Trigonal RuW2N3 from first principles

RuW2N3 was built from TiW2N3 (R32; itself made from WN by substitution) by replacing Ti by Ru.

How was it computed?
Our DFT code relaxed the cell in r2SCAN, with our DFT code's soft PAW datasets, plane waves to 500 eV, Gaussian smearing of 0.1 eV. That geometry also served for the hybrid HSE06 (our DFT code) and the hybrid HSE03+SOC (our DFT code). A copy was also relaxed with PBEsol (our DFT code).

Computing times, on virtual CPUs of a shared AMD EPYC server
Method | k-points | One run
r2SCAN (our DFT code) | 7×7×7 | 77 s on 1 CPU
PBEsol (our DFT code) | 7×7×7 | 46 s on 1 CPU
SCAN (VASP) | 7×7×7 | not given
OFR2 (VASP) | 7×7×7 | not given
HSE06 (our DFT code) | 7×7×7 | 2.5 min on 8 CPUs
HSE03+SOC (our DFT code) | 7×7×7 | 4.7 min on 16 CPUs
PBEsol+DMFT (w2dynamics) | 8×8×8 | not given
One run is the wall time to compute the 12-atom cell from scratch, at fixed geometry with those k-points, plus any analysis of its bands, orbitals and charges, which differs between methods. DMFT's k-points and times are for primitive cells, which can have fewer atoms, and one run covers its bands and all the iterations of its loop.

A machine-learned potential finds that this structure, once disturbed, distorts and gains at least 79 meV per atom. HSE06 tends to make a metal's bands too wide and its moments too large, so a GGA is often nearer to measurement. HSE03+SOC tends to make a metal's bands too wide and its moments too large, so a GGA is often nearer to measurement. HSE03 is the screened hybrid HSE with about the range that was first printed for it, which is shorter than HSE06's. The density of states is a broadened average over interpolated bands, and can be 20% or more from the value at the Fermi level itself.

Where are the atoms?
The crystal is trigonal (R32). Its primitive cell in extended XYZ format, in Å:
12
Lattice="2.4711 4.28 0 -2.4711 4.28 0 0 -2.8533 5.7435" pbc="T T T"
N 1.586 2.748 0
N -0.885 1.533 0
N -0.802 1.464 2.872
N -0.701 4.28 0
N -0.802 4.243 2.872
N 1.605 2.853 2.872
Ru 0 5.707 4.524
Ru 0 0 1.219
W 0 2.853 1.435
W 0 5.707 1.505
W 0 0 4.239
W 0 2.853 4.308

What is known of its stability?
At 0 K, PBEsol finds it unstable, with imaginary vibration at the zone centre (down to 168i cm⁻¹). In r2SCAN it is unstable against its elements.

What does the calculation predict?
Property | Method and value
Formation energy (eV/atom) | r2SCAN gives 0.048, PBEsol gives −0.056
Volume per atom (Å³) | r2SCAN gives 10.12, PBEsol gives 9.98
Density of states within 0.4 eV of E_F (states/eV per atom) | r2SCAN gives 0.49, HSE06 gives 0.41, PBEsol gives 0.51, HSE03+SOC gives 0.43
Highest phonon at Γ (cm⁻¹) | PBEsol gives 602

It has no band gap in r2SCAN, and the states at the Fermi level are mainly W d and Ru d. It has none in HSE06 or HSE03+SOC either. Dynamical mean-field theory (PBEsol+DMFT in w2dynamics; U = 4.8 eV and J = 0.62 eV on Ru d; a static U of 6 eV on N p) describes the paramagnet at 600 K. Such results depend on U and J, and some true Mott insulators stay metals. The paramagnet is a Fermi liquid. It has a mass enhancement of 1.1 and no large unscreened d moment.